Relaxed structures: AsS

Hydrostatic pressure was applied to AsS. The atoms and the lattice relaxed at each pressure.

AsS (C2/c), relaxed in LDA (SIESTA):
{"group": "C2/c", "cell": {"a": 9.604, "b": 8.262, "c": 8.99, "beta": 103.84}, "sites": [["As", "8f", 0.0238, 0.2105, 0.9533], ["As", "8f", 0.1791, 0.4357, 0.8658], ["S", "4e", 0, 0.0379, 0.75], ["S", "4e", 0, 0.3925, 0.25], ["S", "8f", 0.1966, 0.3256, 0.6378]]}

AsS (C2/c), at 1.5 GPa, relaxed in rev-vdW-DF2 (Quantum ESPRESSO):
{"group": "C2/c", "cell": {"a": 9.791, "b": 8.533, "c": 9.007, "beta": 103.89}, "sites": [["As", "8f", 0.0171, 0.2061, 0.951], ["As", "8f", 0.1737, 0.4251, 0.8686], ["S", "4e", 0, 0.0388, 0.75], ["S", "4e", 0, 0.4076, 0.25], ["S", "8f", 0.198, 0.3175, 0.6456]]}

AsS (C2/c), at 1.5 GPa, relaxed in LDA (SIESTA):
{"group": "C2/c", "cell": {"a": 9.442, "b": 8.178, "c": 8.815, "beta": 104.05}, "sites": [["As", "8f", 0.0237, 0.2089, 0.9577], ["As", "8f", 0.1818, 0.4359, 0.871], ["S", "4e", 0, 0.0346, 0.75], ["S", "4e", 0, 0.3908, 0.25], ["S", "8f", 0.2005, 0.3254, 0.6384]]}

AsS (C2/c), at 3 GPa, relaxed in rev-vdW-DF2 (Quantum ESPRESSO):
{"group": "C2/c", "cell": {"a": 9.609, "b": 8.419, "c": 8.828, "beta": 104.09}, "sites": [["As", "8f", 0.0176, 0.2053, 0.9553], ["As", "8f", 0.1768, 0.4266, 0.8731], ["S", "4e", 0, 0.0359, 0.75], ["S", "4e", 0, 0.4043, 0.25], ["S", "8f", 0.2016, 0.3182, 0.6455]]}

AsS (C2/c), at 3 GPa, relaxed in LDA (SIESTA):
{"group": "C2/c", "cell": {"a": 9.32, "b": 8.121, "c": 8.679, "beta": 104.1}, "sites": [["As", "8f", 0.0234, 0.2077, 0.9611], ["As", "8f", 0.1836, 0.4357, 0.8751], ["S", "4e", 0, 0.0321, 0.75], ["S", "4e", 0, 0.3901, 0.25], ["S", "8f", 0.2036, 0.325, 0.6391]]}

AsS (C2/c), at 4.5 GPa, relaxed in rev-vdW-DF2 (Quantum ESPRESSO):
{"group": "C2/c", "cell": {"a": 9.472, "b": 8.321, "c": 8.713, "beta": 104.16}, "sites": [["As", "8f", 0.0183, 0.205, 0.9583], ["As", "8f", 0.1793, 0.4283, 0.876], ["S", "4e", 0, 0.0338, 0.75], ["S", "4e", 0, 0.4012, 0.25], ["S", "8f", 0.2039, 0.3192, 0.6451]]}

AsS (C2/c), at 4.5 GPa, relaxed in LDA (SIESTA):
{"group": "C2/c", "cell": {"a": 9.218, "b": 8.075, "c": 8.572, "beta": 104.06}, "sites": [["As", "8f", 0.0229, 0.2068, 0.9637], ["As", "8f", 0.1849, 0.4356, 0.8784], ["S", "4e", 0, 0.0302, 0.75], ["S", "4e", 0, 0.3897, 0.25], ["S", "8f", 0.2061, 0.3247, 0.6397]]}
